NbTa3Co7Cu (P3m1)

NbTa3Co7Cu was modelled from TiTa3Co7Cu (P3m1; itself made from TaCo2 by substitution) by replacing Ti by Nb.

VASP relaxed the cell in PBEsol, with PBE PAW potentials (Co, Cu, Nb_sv, Ta_pv), a 500 eV cutoff, Gaussian smearing of 0.1 eV. That geometry also served for r2SCAN (GPAW). A copy was also relaxed with the machine-learned potential PET-OMat-S.

Computing times, on virtual CPUs of a shared Intel Xeon server
Method | k-points | One run
PBEsol (VASP) | 8×8×4 | not given
r2SCAN (GPAW) | 8×8×4 | 17 min on 8 CPUs
PET-OMat-S | n/a | under 1 s on 1 CPU
One run is the wall time to compute the 12-atom cell from scratch, at fixed geometry with those k-points, plus any analysis of its bands, orbitals and charges, which differs between methods.

The density of states is a broadened average over interpolated bands, and can be 20% or more from the value at the Fermi level itself. The spins were started parallel, and another order may lie lower. The k-mesh alone can make changes of about 3% in the density of states, so its trend here is hardly resolved.

Property | PBEsol | PET-OMat-S | r2SCAN
Formation energy (eV/atom) | −0.191 | −0.158 | n/a
Spin moment per atom (μB) | 0.19 | n/a | 0.83
Volume per atom (Å³) | 12.33 | 12.80 | n/a
Bulk modulus (GPa) | n/a | 205 | n/a
Density of states within 0.4 eV of E_F (states/eV per atom) | 1.35 | n/a | 1.07

It has no band gap in PBEsol, and the states at the Fermi level are mainly Co d.

At 0 K, PET-OMat-S finds it unstable, with imaginary vibration at the zone centre (down to 29i cm⁻¹).

The crystal is trigonal (P3m1). Its primitive cell in fractional coordinates:
a, b, c = 4.734, 4.734, 7.621 Å; α, β, γ = 90°, 90°, 120°
Nb 0.3333 0.6667 0.4317
Co 0.1686 0.3372 0.753
Co 0.1686 0.8314 0.753
Co 0.8311 0.6621 0.2472
Co 0.3379 0.1689 0.2472
Co 0.6628 0.8314 0.753
Co 0.8311 0.1689 0.2472
Co 0 0 0.0007
Cu 0 0 0.5001
Ta 0.6667 0.3333 0.5674
Ta 0.6667 0.3333 0.9419
Ta 0.3333 0.6667 0.0577